Tetragonal CrMnPt4Al2 from first principles

This crystal was derived from CrMnRh4Al2 (P4/mmm) by replacing Rh by Pt.

Method
We optimised the atoms and lattice with plane-wave PBEsol in our DFT code, keeping the symmetry. We then ran the hybrid HSE06 (our DFT code) and r2SCAN (VASP) on the result. For comparison we relaxed it with the machine-learned potential PET-OMat-S.

Computing times, on virtual CPUs of a shared AMD EPYC server
Method | k-points | One run
PBEsol (our DFT code) | 9×9×3 | 2.6 min on 1 CPU
r2SCAN (VASP) | 9×9×3 | not given
MS0 (VASP) | 9×9×3 | not given
HSE06 (our DFT code) | 9×9×3 | 1.8 min on 16 CPUs
PET-OMat-S | n/a | under 1 s on 1 CPU
PBEsol+DMFT (w2dynamics) | 10×10×6 | not given
One run is the wall time to compute the 16-atom cell from scratch, at fixed geometry with those k-points, plus any analysis of its bands, orbitals and charges, which differs between methods. DMFT's k-points and times are for primitive cells, which can have fewer atoms, and one run covers its bands and all the iterations of its loop.

The relaxed crystal lies within 0.1 Å of the higher symmetry P4/mmm. In a test of crystals so near a higher symmetry, about one in twenty had stopped over 1 meV per atom short of its minimum. The formation energy's elemental references include antiferromagnetic fcc Mn. HSE06 tends to make a metal's bands too wide and its moments too large, so a GGA is often nearer to measurement. The density of states is a broadened average over interpolated bands, and can be 20% or more from the value at the Fermi level itself. Bulk CrMnPt4Al2 was computed with one antiparallel order, which can lower its symmetry. At its relaxed geometry under PBEsol, the parallel order ends about 60 meV per magnetic atom higher, and no other order was tried.

Structure
The crystal is tetragonal (P4mm). Its 16-atom cell in POSCAR format:
CrMnPt4Al2
1.0
3.9815 0 0
0 3.9815 0
0 0 14.3364
Al Cr Mn Pt
4 2 2 8
Direct
0 0 0.2493
0.5 0.5 0.0008
0 0 0.7493
0.5 0.5 0.5008
0 0 0.9994
0 0 0.4994
0.5 0.5 0.2503
0.5 0.5 0.7503
0 0.5 0.1264
0 0.5 0.3737
0.5 0 0.1264
0.5 0 0.3737
0 0.5 0.6264
0 0.5 0.8737
0.5 0 0.6264
0.5 0 0.8737

Properties
Property | Method and value
Formation energy (eV/atom) | PBEsol gives −0.628, PET-OMat-S gives −0.683
Volume per atom (Å³) | PBEsol gives 14.20, PET-OMat-S gives 14.66
Bulk modulus (GPa) | PET-OMat-S gives 180
Density of states within 0.4 eV of E_F (states/eV per atom) | PBEsol gives 0.52, HSE06 gives 0.26, r2SCAN gives 0.40

It has no band gap in PBEsol, and the states at the Fermi level are mainly Cr d and Pt d. It has none in HSE06 either. Dynamical mean-field theory (PBEsol+DMFT in w2dynamics; U = 4.5 eV and J = 0.7 eV on Cr d; U = 6 eV and J = 0.76 eV on Mn d) describes the paramagnet at 600 K. Such results depend on U and J. The paramagnet is a bad metal, in which d electrons of Cr and Mn scatter too strongly to form quasiparticles, so it has no mass enhancement. It has unscreened d moments of up to 3.9 μB.

Stability
At 0 K, PET-OMat-S finds no imaginary vibration in a supercell of 64 atoms.